Relaxed structures: Mo3Se5Te

Sheets with different numbers of layers were taken from layered Mo3Se5Te, stacked as in the bulk. Each sheet stands free in vacuum, and its atoms and in-plane lattice relaxed.

Mo3Se5Te (Cm), relaxed in rev-vdW-DF2 (Quantum ESPRESSO):
{"group": "Cm", "cell": {"a": 13.426, "b": 3.347, "c": 10.218, "beta": 122.72}, "sites": [["Mo", "2a", 0.1075, 0, 0.2225], ["Mo", "2a", 0.2736, 0.5, 0.5519], ["Mo", "2a", 0.4457, 0, 0.8938], ["Se", "2a", 0.1071, 0, 0.4705], ["Se", "2a", 0.1675, 0.5, 0.0899], ["Se", "2a", 0.2795, 0.5, 0.8051], ["Se", "2a", 0.3294, 0, 0.4144], ["Se", "2a", 0.4404, 0, 0.1385], ["Te", "2a", 0.0147, 0, 0.747]]}

A sheet of Mo3Se5Te (Cm), 1 layer, relaxed in r2SCAN+D3(BJ) (VASP):
9
Lattice="8.8293 0.0003 0 -0.6329 3.2823 0 0 0 16.5834" pbc="T T F"
Se 7.568 1.459 6.515
Se 4.405 2.552 6.526
Se 1.896 0.366 6.585
Mo 3.815 0.736 8.196
Mo 0.6 1.818 8.199
Mo 6.303 2.917 8.158
Se 7.526 1.451 9.818
Se 4.452 2.561 9.83
Te 1.896 0.366 10.08

A sheet of Mo3Se5Te (Cm), 1 layer, relaxed in rev-vdW-DF2 (Quantum ESPRESSO):
9
Lattice="8.8165 -0.0003 0 -0.6322 3.2787 0 0 0 16.5834" pbc="T T F"
Se 7.559 1.457 6.498
Se 4.398 2.548 6.511
Se 1.892 0.365 6.571
Mo 3.81 0.735 8.196
Mo 0.597 1.815 8.197
Mo 6.294 2.914 8.155
Se 7.513 1.449 9.83
Se 4.448 2.558 9.843
Te 1.893 0.365 10.105

A sheet of Mo3Se5Te (Cm), 2 layers, relaxed in r2SCAN+D3(BJ) (VASP):
18
Lattice="8.8307 0.0004 0 -0.633 3.2827 0 0 0 23.2042" pbc="T T F"
Se 7.559 1.458 6.498
Se 4.405 2.552 6.509
Se 1.894 0.365 6.561
Mo 6.299 2.917 8.145
Mo 3.814 0.735 8.175
Mo 0.593 1.817 8.171
Se 7.527 1.451 9.804
Se 4.445 2.559 9.815
Te 1.889 0.364 10.044
Se 3.828 0.738 13.164
Se 0.661 1.83 13.236
Se 6.35 2.927 13.154
Mo 0.006 0.001 14.847
Mo 5.719 1.103 14.8
Mo 2.593 2.202 14.829
Se 3.861 0.745 16.464
Se 6.302 2.918 16.464
Te 0.678 1.833 16.722

A sheet of Mo3Se5Te (Cm), 2 layers, relaxed in rev-vdW-DF2 (Quantum ESPRESSO):
18
Lattice="8.8265 -0.0002 0 -0.6329 3.2822 0 0 0 23.2042" pbc="T T F"
Se 1.891 0.365 6.543
Se 7.557 1.457 6.478
Se 4.402 2.551 6.49
Mo 6.297 2.916 8.138
Mo 3.812 0.735 8.17
Mo 0.59 1.816 8.165
Se 7.522 1.45 9.813
Se 4.445 2.559 9.824
Te 1.888 0.364 10.067
Se 6.348 2.926 13.141
Se 3.827 0.738 13.151
Se 0.658 1.829 13.225
Mo 5.718 1.102 14.803
Mo 2.592 2.202 14.832
Mo 0.004 0.001 14.85
Se 3.861 0.745 16.48
Se 6.297 2.916 16.481
Te 0.678 1.833 16.75
